Relaxed structures: Co5Pt2

Films of Co5Pt2 were cut with (001) or (100) faces. Each has the bulk's composition, and bare surfaces. Indices refer to the conventional cell of the ordered crystal (C2/m). On the cubic axes of the simpler crystal in which Co and Pt aren't told apart, (001) is of the type {210} and (100) is of the type {310}. The in-plane lattice was held at the bulk's, and all atoms relaxed.

Co5Pt2 (C2/m), spin-polarized, relaxed in r2SCAN:
{"group": "C2/m", "cell": {"a": 8.203, "b": 3.659, "c": 5.803, "beta": 98.62}, "sites": [["Co", "2a", 0, 0, 0], ["Co", "4i", 0.1493, 0, 0.4253], ["Co", "4i", 0.2135, 0.5, 0.1439], ["Pt", "4i", 0.0724, 0.5, 0.7209]]}

The (001) surface of Co5Pt2 (C2/m), 11.4 Å film, spin-polarized, relaxed in r2SCAN:
14
Lattice="4.488 -0.0084 0 -1.4822 3.3412 0 0 0 23.5549" pbc="T T F"
Co 1.43 2.634 6.709
Pt 3.699 1.641 7.195
Co 1.444 0.641 8.085
Co 2.253 2.999 8.891
Co -0.058 1.974 9.703
Pt 2.178 0.966 10.513
Co 2.972 3.318 11.329
Co 0.691 2.306 12.226
Pt 2.968 1.317 13.042
Co 0.716 0.317 13.852
Co 1.411 2.625 14.664
Co 3.702 1.642 15.47
Pt 1.447 0.642 16.36
Co 2.234 2.99 16.846

The (100) surface of Co5Pt2 (C2/m), 8.0 Å film, spin-polarized, relaxed in r2SCAN:
14
Lattice="3.6552 0 0 0 5.7992 0 0 0 20.4451" pbc="T T F"
Co 0 4.522 6.681
Co 1.828 2.931 7.118
Pt 0 1.103 7.395
Co 1.828 5.141 8.225
Pt 0 3.378 8.9
Co 1.828 1.562 9.207
Co 0 5.789 9.834
Co 1.828 4.004 10.612
Co 0 2.432 11.238
Pt 1.828 0.616 11.545
Co 0 4.652 12.22
Pt 1.828 2.891 13.05
Co 0 1.063 13.327
Co 1.828 5.271 13.764

The (100) surface of Co5Pt2 (C2/m), 8.0 Å film, spin-polarized, relaxed in PBEsol:
14
Lattice="3.6024 0 0 0 5.7613 0 0 0 20.4451" pbc="T T F"
Co 0 4.488 6.677
Co 1.801 2.973 7.15
Pt 0 1.091 7.504
Co 1.801 5.135 8.259
Pt 0 3.429 8.886
Co 1.801 1.634 9.276
Co 0 0.009 9.853
Co 1.801 3.959 10.592
Co 0 2.334 11.169
Pt 1.801 0.539 11.559
Co 0 4.595 12.186
Pt 1.801 2.877 12.941
Co 0 0.995 13.295
Co 1.801 5.241 13.768
